Computed properties of Ta3AlSi2C5 (Cm)

This crystal was modelled from Nb3Si3C5 (Cm; itself made from Nb6C5 by substitution) by replacing Nb by Ta, then replacing 33.3% of the Si by Al in an ordered pattern.

We optimised the atoms and lattice with plane-wave PBEsol in GPAW, keeping the symmetry.

Computing times, on virtual CPUs of a shared server
Method | k-points | One run
PBEsol (GPAW) | 8×8×6 | 2.9 min on 4 CPUs
revTPSS (VASP) | 8×8×6 | not given
One run is the wall time to compute the 11-atom cell from scratch, at fixed geometry with those k-points, plus any analysis of its bands, orbitals and charges, which differs between methods.

The density of states is a broadened average over interpolated bands, and can be 20% or more from the value at the Fermi level itself. The formation energy's elemental references include diamond-cubic C.

The crystal is monoclinic, Cm (No. 8), with a = 4.573 Å, b = 10.028 Å, c = 5.516 Å, β = 112.3°. Its sites are C 2a (0.445, 0, 0.469), 4b (0.441, 0.1564, 0.991), 4b (0.463, 0.2966, 0.470); Al 2a (0.294, 0, 0.765); Si 4b (0.259, 0.1594, 0.256); Ta 2a (0.815, 0, 0.279), 4b (0.310, 0.3469, 0.777).

Formation energy (eV/atom): PBEsol gives 0.064
Volume per atom (Å³): PBEsol gives 10.64
Density of states within 0.4 eV of E_F (states/eV per atom): PBEsol gives 0.18

It has no band gap in PBEsol, and the states at the Fermi level are mainly Ta d. The machine-learned potential MACE-MPA-0 has no result, as it relaxes the crystal to another structure.

In PBEsol it is unstable against its elements.